Relaxed structures: C14H12O8S4

Biaxial strain was applied to C14H12O8S4 in the (001) plane. Positive strain is tensile. The atoms and the rest of the lattice relaxed, so that the only stress is the imposed one.

C14H12O8S4 (P-1), relaxed in HSE06+D3 (VASP):
{"group": "P-1", "cell": {"a": 6.842, "b": 7.992, "c": 8.45, "alpha": 100.76, "beta": 99.17, "gamma": 100.36}, "sites": [["C", "2i", 0.077, 0.0962, 0.7711], ["C", "2i", 0.0786, 0.5443, 0.9752], ["C", "2i", 0.3178, 0.678, 0.805], ["C", "2i", 0.3449, 0.2463, 0.4819], ["C", "2i", 0.3659, 0.173, 0.9847], ["C", "2i", 0.3857, 0.7262, 0.6581], ["C", "2i", 0.4282, 0.7139, 0.9587], ["H", "2i", 0.0086, 0.1633, 0.6837], ["H", "2i", 0.0148, 0.921, 0.137], ["H", "2i", 0.0961, 0.9701, 0.7078], ["H", "2i", 0.1909, 0.2665, 0.4605], ["H", "2i", 0.3449, 0.1088, 0.4753], ["H", "2i", 0.4287, 0.3233, 0.6013], ["O", "2i", 0.2737, 0.205, 0.8461], ["O", "2i", 0.2803, 0.7817, 0.5591], ["O", "2i", 0.2953, 0.0625, 0.0522], ["O", "2i", 0.4334, 0.3048, 0.3538], ["S", "2i", 0.0675, 0.5699, 0.7733], ["S", "2i", 0.3102, 0.6423, 0.1075]]}

C14H12O8S4 (P-1), relaxed in rVV10 (our DFT code):
{"group": "P-1", "cell": {"a": 6.855, "b": 7.714, "c": 8.389, "alpha": 102.29, "beta": 99.31, "gamma": 99.21}, "sites": [["C", "2i", 0.07, 0.0932, 0.7634], ["C", "2i", 0.0781, 0.5452, 0.9749], ["C", "2i", 0.3186, 0.6768, 0.8006], ["C", "2i", 0.3399, 0.2445, 0.4861], ["C", "2i", 0.3615, 0.1729, 0.9837], ["C", "2i", 0.385, 0.7215, 0.6516], ["C", "2i", 0.4322, 0.7121, 0.9571], ["H", "2i", 0.0014, 0.1641, 0.6761], ["H", "2i", 0.0204, 0.9225, 0.1424], ["H", "2i", 0.0907, 0.9608, 0.6971], ["H", "2i", 0.1849, 0.266, 0.4644], ["H", "2i", 0.3429, 0.1008, 0.4756], ["H", "2i", 0.4238, 0.3253, 0.6085], ["O", "2i", 0.2693, 0.2072, 0.8415], ["O", "2i", 0.2764, 0.7718, 0.5462], ["O", "2i", 0.2891, 0.058, 0.0492], ["O", "2i", 0.4276, 0.3061, 0.3557], ["S", "2i", 0.0635, 0.5731, 0.7688], ["S", "2i", 0.314, 0.644, 0.1102]]}

C14H12O8S4 (P-1), -2% biaxial strain in the (001) plane, relaxed in HSE06+D3 (VASP):
{"group": "P-1", "cell": {"a": 6.705, "b": 7.809, "c": 8.578, "alpha": 100.03, "beta": 99.78, "gamma": 100.33}, "sites": [["C", "2i", 0.0671, 0.0921, 0.7574], ["C", "2i", 0.0798, 0.546, 0.9759], ["C", "2i", 0.3247, 0.6821, 0.8094], ["C", "2i", 0.3421, 0.248, 0.4811], ["C", "2i", 0.3524, 0.1694, 0.9787], ["C", "2i", 0.3912, 0.728, 0.663], ["C", "2i", 0.4373, 0.7167, 0.9614], ["H", "2i", 0.0026, 0.833, 0.3243], ["H", "2i", 0.0285, 0.9362, 0.156], ["H", "2i", 0.0913, 0.9688, 0.6895], ["H", "2i", 0.186, 0.272, 0.4647], ["H", "2i", 0.3399, 0.1081, 0.4809], ["H", "2i", 0.4372, 0.3301, 0.5939], ["O", "2i", 0.2659, 0.2025, 0.8388], ["O", "2i", 0.2755, 0.0566, 0.0439], ["O", "2i", 0.2775, 0.7754, 0.5602], ["O", "2i", 0.4213, 0.2973, 0.3464], ["S", "2i", 0.0678, 0.5749, 0.7776], ["S", "2i", 0.3159, 0.6444, 0.1073]]}

C14H12O8S4 (P-1), -2% biaxial strain in the (001) plane, relaxed in rVV10 (our DFT code):
{"group": "P-1", "cell": {"a": 6.715, "b": 7.559, "c": 8.521, "alpha": 101.69, "beta": 99.58, "gamma": 99.23}, "sites": [["C", "2i", 0.0615, 0.0916, 0.7511], ["C", "2i", 0.0789, 0.5477, 0.9757], ["C", "2i", 0.3244, 0.6828, 0.805], ["C", "2i", 0.3387, 0.2467, 0.4878], ["C", "2i", 0.3484, 0.1702, 0.9791], ["C", "2i", 0.3895, 0.7246, 0.6563], ["C", "2i", 0.4406, 0.7154, 0.959], ["H", "2i", 0.0107, 0.8258, 0.3245], ["H", "2i", 0.0303, 0.9417, 0.1604], ["H", "2i", 0.0873, 0.9657, 0.6746], ["H", "2i", 0.1819, 0.2728, 0.472], ["H", "2i", 0.3385, 0.1007, 0.4838], ["H", "2i", 0.4344, 0.3325, 0.603], ["O", "2i", 0.2632, 0.2058, 0.8358], ["O", "2i", 0.2683, 0.0542, 0.0425], ["O", "2i", 0.2731, 0.7663, 0.5482], ["O", "2i", 0.4172, 0.2975, 0.35], ["S", "2i", 0.0626, 0.5813, 0.7743], ["S", "2i", 0.3192, 0.6458, 0.1092]]}

C14H12O8S4 (P-1), -2% biaxial strain in the (001) plane, relaxed in r2SCAN+D3(BJ) (our DFT code):
{"group": "P-1", "cell": {"a": 6.706, "b": 7.606, "c": 8.487, "alpha": 102.32, "beta": 98.81, "gamma": 99.5}, "sites": [["C", "2i", 0.0672, 0.0935, 0.7547], ["C", "2i", 0.0794, 0.5472, 0.976], ["C", "2i", 0.3259, 0.681, 0.8069], ["C", "2i", 0.3371, 0.2483, 0.4847], ["C", "2i", 0.3505, 0.1716, 0.9777], ["C", "2i", 0.3926, 0.7224, 0.6586], ["C", "2i", 0.4396, 0.7137, 0.9603], ["H", "2i", 0.0029, 0.8285, 0.3236], ["H", "2i", 0.0261, 0.9348, 0.1564], ["H", "2i", 0.0923, 0.9659, 0.6814], ["H", "2i", 0.1815, 0.2736, 0.4705], ["H", "2i", 0.3368, 0.1041, 0.4806], ["H", "2i", 0.4319, 0.3339, 0.5994], ["O", "2i", 0.2661, 0.2072, 0.8375], ["O", "2i", 0.2721, 0.0557, 0.0393], ["O", "2i", 0.2777, 0.7611, 0.5514], ["O", "2i", 0.4155, 0.297, 0.3476], ["S", "2i", 0.0664, 0.5798, 0.7763], ["S", "2i", 0.3167, 0.6444, 0.1089]]}

C14H12O8S4 (P-1), -1% biaxial strain in the (001) plane, relaxed in HSE06+D3 (VASP):
{"group": "P-1", "cell": {"a": 6.773, "b": 7.888, "c": 8.51, "alpha": 100.46, "beta": 99.43, "gamma": 100.32}, "sites": [["C", "2i", 0.0725, 0.0932, 0.7638], ["C", "2i", 0.0792, 0.5451, 0.9755], ["C", "2i", 0.3214, 0.6796, 0.8068], ["C", "2i", 0.3427, 0.2473, 0.4816], ["C", "2i", 0.3592, 0.1711, 0.9819], ["C", "2i", 0.3887, 0.7264, 0.6601], ["C", "2i", 0.4328, 0.7151, 0.9598], ["H", "2i", 0.0027, 0.165, 0.6803], ["H", "2i", 0.0208, 0.9311, 0.147], ["H", "2i", 0.0947, 0.969, 0.6967], ["H", "2i", 0.1877, 0.2697, 0.463], ["H", "2i", 0.3412, 0.1081, 0.4776], ["H", "2i", 0.4321, 0.3265, 0.5981], ["O", "2i", 0.27, 0.2033, 0.8423], ["O", "2i", 0.2792, 0.7777, 0.5589], ["O", "2i", 0.2855, 0.0596, 0.0485], ["O", "2i", 0.4269, 0.3017, 0.3503], ["S", "2i", 0.0678, 0.572, 0.7752], ["S", "2i", 0.313, 0.6436, 0.1073]]}

C14H12O8S4 (P-1), -1% biaxial strain in the (001) plane, relaxed in rVV10 (our DFT code):
{"group": "P-1", "cell": {"a": 6.784, "b": 7.636, "c": 8.45, "alpha": 102.06, "beta": 99.36, "gamma": 99.23}, "sites": [["C", "2i", 0.066, 0.0928, 0.757], ["C", "2i", 0.0785, 0.5466, 0.9753], ["C", "2i", 0.3214, 0.6798, 0.8026], ["C", "2i", 0.3389, 0.2456, 0.4874], ["C", "2i", 0.355, 0.1717, 0.9816], ["C", "2i", 0.3874, 0.723, 0.6537], ["C", "2i", 0.4364, 0.7136, 0.9578], ["H", "2i", 0.0053, 0.8289, 0.3224], ["H", "2i", 0.0245, 0.9345, 0.1517], ["H", "2i", 0.0898, 0.9647, 0.683], ["H", "2i", 0.1828, 0.269, 0.4686], ["H", "2i", 0.3406, 0.1007, 0.4802], ["H", "2i", 0.4284, 0.3293, 0.6064], ["O", "2i", 0.2662, 0.2071, 0.839], ["O", "2i", 0.2751, 0.7691, 0.5468], ["O", "2i", 0.2789, 0.0558, 0.0458], ["O", "2i", 0.4223, 0.302, 0.3532], ["S", "2i", 0.0628, 0.5777, 0.7716], ["S", "2i", 0.3166, 0.6447, 0.1096]]}

C14H12O8S4 (P-1), -1% biaxial strain in the (001) plane, relaxed in r2SCAN+D3(BJ) (our DFT code):
{"group": "P-1", "cell": {"a": 6.775, "b": 7.683, "c": 8.429, "alpha": 102.7, "beta": 98.52, "gamma": 99.51}, "sites": [["C", "2i", 0.0724, 0.0945, 0.7612], ["C", "2i", 0.0789, 0.5462, 0.9756], ["C", "2i", 0.3229, 0.6782, 0.8046], ["C", "2i", 0.3377, 0.2474, 0.4845], ["C", "2i", 0.3574, 0.173, 0.9804], ["C", "2i", 0.3905, 0.7208, 0.6561], ["C", "2i", 0.4352, 0.712, 0.959], ["H", "2i", 0.0032, 0.1685, 0.6796], ["H", "2i", 0.0194, 0.928, 0.1473], ["H", "2i", 0.0953, 0.9652, 0.6905], ["H", "2i", 0.1831, 0.2707, 0.4681], ["H", "2i", 0.3385, 0.104, 0.4768], ["H", "2i", 0.4271, 0.3303, 0.6027], ["O", "2i", 0.2699, 0.208, 0.841], ["O", "2i", 0.2795, 0.7635, 0.5504], ["O", "2i", 0.2826, 0.0575, 0.0428], ["O", "2i", 0.4205, 0.3014, 0.3508], ["S", "2i", 0.0666, 0.5764, 0.7739], ["S", "2i", 0.3139, 0.6435, 0.1089]]}

C14H12O8S4 (P-1), +1% biaxial strain in the (001) plane, relaxed in HSE06+D3 (VASP):
{"group": "P-1", "cell": {"a": 6.909, "b": 8.045, "c": 8.406, "alpha": 101.15, "beta": 98.95, "gamma": 100.31}, "sites": [["C", "2i", 0.0781, 0.5439, 0.9752], ["C", "2i", 0.0831, 0.0976, 0.7737], ["C", "2i", 0.3157, 0.6761, 0.8042], ["C", "2i", 0.3462, 0.2475, 0.4812], ["C", "2i", 0.3714, 0.1746, 0.9854], ["C", "2i", 0.3841, 0.7242, 0.6571], ["C", "2i", 0.4245, 0.7129, 0.9588], ["H", "2i", 0.0069, 0.9168, 0.1326], ["H", "2i", 0.0149, 0.163, 0.6854], ["H", "2i", 0.1007, 0.9711, 0.7108], ["H", "2i", 0.1935, 0.2665, 0.4579], ["H", "2i", 0.3472, 0.1108, 0.4729], ["H", "2i", 0.426, 0.3235, 0.6026], ["O", "2i", 0.2784, 0.2058, 0.8468], ["O", "2i", 0.2813, 0.7807, 0.5585], ["O", "2i", 0.3023, 0.0653, 0.0537], ["O", "2i", 0.437, 0.3078, 0.3549], ["S", "2i", 0.0682, 0.5682, 0.7721], ["S", "2i", 0.307, 0.6425, 0.1084]]}

C14H12O8S4 (P-1), +1% biaxial strain in the (001) plane, relaxed in rVV10 (our DFT code):
{"group": "P-1", "cell": {"a": 6.921, "b": 7.789, "c": 8.329, "alpha": 102.67, "beta": 99.16, "gamma": 99.23}, "sites": [["C", "2i", 0.0741, 0.0958, 0.7671], ["C", "2i", 0.0775, 0.5448, 0.9748], ["C", "2i", 0.3159, 0.6752, 0.7993], ["C", "2i", 0.3413, 0.2438, 0.4852], ["C", "2i", 0.3668, 0.1744, 0.9848], ["C", "2i", 0.3828, 0.7208, 0.6501], ["C", "2i", 0.4286, 0.7111, 0.9569], ["H", "2i", 0.0043, 0.1658, 0.6805], ["H", "2i", 0.0133, 0.9195, 0.1366], ["H", "2i", 0.0937, 0.9645, 0.6989], ["H", "2i", 0.1869, 0.2618, 0.4596], ["H", "2i", 0.3473, 0.1017, 0.4735], ["H", "2i", 0.419, 0.3241, 0.6104], ["O", "2i", 0.2721, 0.2092, 0.8436], ["O", "2i", 0.2774, 0.7741, 0.5459], ["O", "2i", 0.297, 0.0599, 0.0507], ["O", "2i", 0.4326, 0.3089, 0.3579], ["S", "2i", 0.0634, 0.5717, 0.7671], ["S", "2i", 0.3115, 0.6438, 0.1112]]}

C14H12O8S4 (P-1), +1% biaxial strain in the (001) plane, relaxed in r2SCAN+D3(BJ) (our DFT code):
{"group": "P-1", "cell": {"a": 6.912, "b": 7.838, "c": 8.334, "alpha": 103.37, "beta": 98.13, "gamma": 99.51}, "sites": [["C", "2i", 0.0779, 0.5445, 0.9752], ["C", "2i", 0.0824, 0.098, 0.7715], ["C", "2i", 0.3174, 0.6737, 0.8019], ["C", "2i", 0.3419, 0.2479, 0.4837], ["C", "2i", 0.3695, 0.1761, 0.9839], ["C", "2i", 0.3859, 0.7182, 0.6532], ["C", "2i", 0.4271, 0.7096, 0.9581], ["H", "2i", 0.0062, 0.9137, 0.1322], ["H", "2i", 0.0148, 0.1645, 0.6842], ["H", "2i", 0.101, 0.9662, 0.7058], ["H", "2i", 0.1892, 0.2669, 0.4623], ["H", "2i", 0.3459, 0.1071, 0.4714], ["H", "2i", 0.4214, 0.3277, 0.6071], ["O", "2i", 0.2777, 0.2099, 0.8457], ["O", "2i", 0.2816, 0.7678, 0.5505], ["O", "2i", 0.2999, 0.063, 0.0483], ["O", "2i", 0.4309, 0.3091, 0.3556], ["S", "2i", 0.0672, 0.5711, 0.7704], ["S", "2i", 0.3082, 0.6428, 0.1102]]}

C14H12O8S4 (P-1), +2% biaxial strain in the (001) plane, relaxed in HSE06+D3 (VASP):
{"group": "P-1", "cell": {"a": 6.978, "b": 8.124, "c": 8.368, "alpha": 101.56, "beta": 98.85, "gamma": 100.3}, "sites": [["C", "2i", 0.0774, 0.5436, 0.9753], ["C", "2i", 0.0882, 0.1006, 0.7756], ["C", "2i", 0.3129, 0.675, 0.8041], ["C", "2i", 0.3495, 0.2487, 0.4802], ["C", "2i", 0.3766, 0.1765, 0.9853], ["C", "2i", 0.3814, 0.7231, 0.6569], ["C", "2i", 0.4208, 0.712, 0.9595], ["H", "2i", 0.0004, 0.0883, 0.8709], ["H", "2i", 0.0202, 0.1648, 0.687], ["H", "2i", 0.104, 0.9743, 0.7122], ["H", "2i", 0.1979, 0.2661, 0.4546], ["H", "2i", 0.3515, 0.1133, 0.4708], ["H", "2i", 0.4255, 0.3242, 0.6034], ["O", "2i", 0.2813, 0.7812, 0.5592], ["O", "2i", 0.2825, 0.2076, 0.8473], ["O", "2i", 0.309, 0.0683, 0.054], ["O", "2i", 0.4423, 0.3102, 0.3558], ["S", "2i", 0.068, 0.5675, 0.7714], ["S", "2i", 0.3042, 0.6424, 0.1096]]}

C14H12O8S4 (P-1), +2% biaxial strain in the (001) plane, relaxed in rVV10 (our DFT code):
{"group": "P-1", "cell": {"a": 6.989, "b": 7.866, "c": 8.282, "alpha": 103.07, "beta": 99.16, "gamma": 99.23}, "sites": [["C", "2i", 0.077, 0.5443, 0.975], ["C", "2i", 0.0782, 0.0981, 0.769], ["C", "2i", 0.3134, 0.6737, 0.7991], ["C", "2i", 0.3436, 0.2443, 0.4832], ["C", "2i", 0.3717, 0.1759, 0.9844], ["C", "2i", 0.3805, 0.7199, 0.6498], ["C", "2i", 0.4251, 0.7103, 0.9579], ["H", "2i", 0.0071, 0.9139, 0.1327], ["H", "2i", 0.0085, 0.1657, 0.6809], ["H", "2i", 0.0959, 0.9664, 0.7016], ["H", "2i", 0.1901, 0.2598, 0.4541], ["H", "2i", 0.3514, 0.1038, 0.4703], ["H", "2i", 0.4164, 0.3239, 0.6107], ["O", "2i", 0.2752, 0.2106, 0.8438], ["O", "2i", 0.278, 0.7756, 0.5468], ["O", "2i", 0.304, 0.0624, 0.0506], ["O", "2i", 0.4375, 0.3116, 0.3587], ["S", "2i", 0.0635, 0.5701, 0.7659], ["S", "2i", 0.309, 0.6439, 0.1129]]}

C14H12O8S4 (P-1), +2% biaxial strain in the (001) plane, relaxed in r2SCAN+D3(BJ) (our DFT code):
{"group": "P-1", "cell": {"a": 6.981, "b": 7.915, "c": 8.299, "alpha": 103.76, "beta": 98.05, "gamma": 99.51}, "sites": [["C", "2i", 0.0774, 0.5439, 0.9753], ["C", "2i", 0.0874, 0.1003, 0.7738], ["C", "2i", 0.315, 0.6721, 0.8017], ["C", "2i", 0.3447, 0.2488, 0.4821], ["C", "2i", 0.3748, 0.1778, 0.9838], ["C", "2i", 0.3837, 0.717, 0.6532], ["C", "2i", 0.4235, 0.7087, 0.9588], ["H", "2i", 0.0007, 0.0922, 0.8718], ["H", "2i", 0.0202, 0.1644, 0.685], ["H", "2i", 0.1042, 0.9682, 0.7092], ["H", "2i", 0.1931, 0.266, 0.4584], ["H", "2i", 0.35, 0.1093, 0.4683], ["H", "2i", 0.4203, 0.3276, 0.6075], ["O", "2i", 0.2816, 0.2111, 0.8462], ["O", "2i", 0.2821, 0.7688, 0.5516], ["O", "2i", 0.3069, 0.0659, 0.0486], ["O", "2i", 0.4358, 0.312, 0.3563], ["S", "2i", 0.0675, 0.5692, 0.7695], ["S", "2i", 0.3055, 0.6427, 0.1115]]}

C14H12O8S4 (P-1), +2% biaxial strain in the (001) plane, other dimensions held, relaxed in HSE06+D3 (VASP):
{"group": "P-1", "cell": {"a": 6.979, "b": 8.132, "c": 8.464, "alpha": 100.92, "beta": 99.32, "gamma": 100.34}, "sites": [["C", "2i", 0.0773, 0.5434, 0.9754], ["C", "2i", 0.088, 0.1013, 0.7772], ["C", "2i", 0.312, 0.6755, 0.8057], ["C", "2i", 0.354, 0.2478, 0.4772], ["C", "2i", 0.3768, 0.1765, 0.9857], ["C", "2i", 0.379, 0.7241, 0.6596], ["C", "2i", 0.4205, 0.7122, 0.9595], ["H", "2i", 0.0006, 0.9089, 0.1291], ["H", "2i", 0.0211, 0.1644, 0.6871], ["H", "2i", 0.1028, 0.9745, 0.7177], ["H", "2i", 0.2026, 0.2665, 0.453], ["H", "2i", 0.3546, 0.1124, 0.4682], ["H", "2i", 0.4325, 0.322, 0.5985], ["O", "2i", 0.2778, 0.7824, 0.5628], ["O", "2i", 0.2829, 0.2075, 0.8481], ["O", "2i", 0.3089, 0.0688, 0.0543], ["O", "2i", 0.4449, 0.3092, 0.3531], ["S", "2i", 0.067, 0.5674, 0.7734], ["S", "2i", 0.305, 0.6416, 0.108]]}

C14H12O8S4 (P-1), +2% biaxial strain in the (001) plane, other dimensions held, relaxed in rVV10 (our DFT code):
{"group": "P-1", "cell": {"a": 6.99, "b": 7.872, "c": 8.409, "alpha": 102.52, "beta": 99.48, "gamma": 99.25}, "sites": [["C", "2i", 0.077, 0.5442, 0.9753], ["C", "2i", 0.0794, 0.0985, 0.7685], ["C", "2i", 0.3136, 0.6743, 0.8021], ["C", "2i", 0.3481, 0.2457, 0.4803], ["C", "2i", 0.3714, 0.176, 0.9836], ["C", "2i", 0.3793, 0.7198, 0.6541], ["C", "2i", 0.4253, 0.7107, 0.9588], ["H", "2i", 0.0063, 0.9146, 0.1354], ["H", "2i", 0.0104, 0.1672, 0.6817], ["H", "2i", 0.097, 0.9676, 0.7022], ["H", "2i", 0.1956, 0.2651, 0.4554], ["H", "2i", 0.352, 0.1047, 0.4672], ["H", "2i", 0.4267, 0.3235, 0.6047], ["O", "2i", 0.2748, 0.7736, 0.5514], ["O", "2i", 0.2767, 0.21, 0.8431], ["O", "2i", 0.3024, 0.0635, 0.0496], ["O", "2i", 0.4383, 0.3107, 0.3544], ["S", "2i", 0.0636, 0.5703, 0.7692], ["S", "2i", 0.3093, 0.6432, 0.1113]]}

C14H12O8S4 (P-1), +2% biaxial strain in the (001) plane, other dimensions held, relaxed in r2SCAN+D3(BJ) (our DFT code):
{"group": "P-1", "cell": {"a": 6.981, "b": 7.921, "c": 8.391, "alpha": 103.25, "beta": 98.4, "gamma": 99.53}, "sites": [["C", "2i", 0.0774, 0.5437, 0.9754], ["C", "2i", 0.088, 0.1009, 0.7742], ["C", "2i", 0.3146, 0.6723, 0.8034], ["C", "2i", 0.3487, 0.2482, 0.4797], ["C", "2i", 0.3748, 0.1779, 0.9838], ["C", "2i", 0.3819, 0.717, 0.6558], ["C", "2i", 0.4235, 0.7087, 0.9589], ["H", "2i", 0.0008, 0.0923, 0.8704], ["H", "2i", 0.0212, 0.1654, 0.6858], ["H", "2i", 0.1047, 0.9694, 0.711], ["H", "2i", 0.1973, 0.267, 0.4581], ["H", "2i", 0.3523, 0.1087, 0.4662], ["H", "2i", 0.4274, 0.326, 0.6029], ["O", "2i", 0.2784, 0.7673, 0.5544], ["O", "2i", 0.2823, 0.2113, 0.8466], ["O", "2i", 0.3064, 0.0662, 0.0482], ["O", "2i", 0.4371, 0.3104, 0.3534], ["S", "2i", 0.067, 0.5689, 0.7714], ["S", "2i", 0.306, 0.6419, 0.1099]]}
